Relaxed structures: In2PSb

Biaxial strain was applied to In2PSb in the (0001) plane. Positive strain is tensile. Indices refer to the conventional cell of the ordered crystal (R3m). On the cubic axes of the simpler crystal in which P and Sb aren't told apart, (0001) is of the type {111}. The atoms and the rest of the lattice relaxed, so that the only stress is the imposed one.

In2PSb (R3m), -2% biaxial strain in the (0001) plane, relaxed in PBE (VASP):
{"group": "R3m", "cell": {"a": 4.361, "c": 22.163}, "sites": [["In", "3a", 0, 0, 0.0086], ["In", "3a", 0, 0, 0.4938], ["P", "3a", 0, 0, 0.1247], ["Sb", "3a", 0, 0, 0.6229]]}

In2PSb (R3m), -1% biaxial strain in the (0001) plane, relaxed in PBE (VASP):
{"group": "R3m", "cell": {"a": 4.405, "c": 22.035}, "sites": [["In", "3a", 0, 0, 0.5065], ["In", "3a", 0, 0, 0.9919], ["P", "3a", 0, 0, 0.875], ["Sb", "3a", 0, 0, 0.3766]]}

In2PSb (R3m), +1% biaxial strain in the (0001) plane, relaxed in PBE (VASP):
{"group": "R3m", "cell": {"a": 4.494, "c": 21.792}, "sites": [["In", "3a", 0, 0, 0.0071], ["In", "3a", 0, 0, 0.4929], ["P", "3a", 0, 0, 0.1256], ["Sb", "3a", 0, 0, 0.6245]]}

In2PSb (R3m), +2% biaxial strain in the (0001) plane, relaxed in PBE (VASP):
{"group": "R3m", "cell": {"a": 4.538, "c": 21.677}, "sites": [["In", "3a", 0, 0, 0.0066], ["In", "3a", 0, 0, 0.4926], ["P", "3a", 0, 0, 0.1258], ["Sb", "3a", 0, 0, 0.6249]]}

In2PSb (R3m), +2% biaxial strain in the (0001) plane, other dimensions held, relaxed in PBE (VASP):
{"group": "R3m", "cell": {"a": 4.538, "c": 21.911}, "sites": [["In", "3a", 0, 0, 0.0069], ["In", "3a", 0, 0, 0.4929], ["P", "3a", 0, 0, 0.1254], ["Sb", "3a", 0, 0, 0.6248]]}
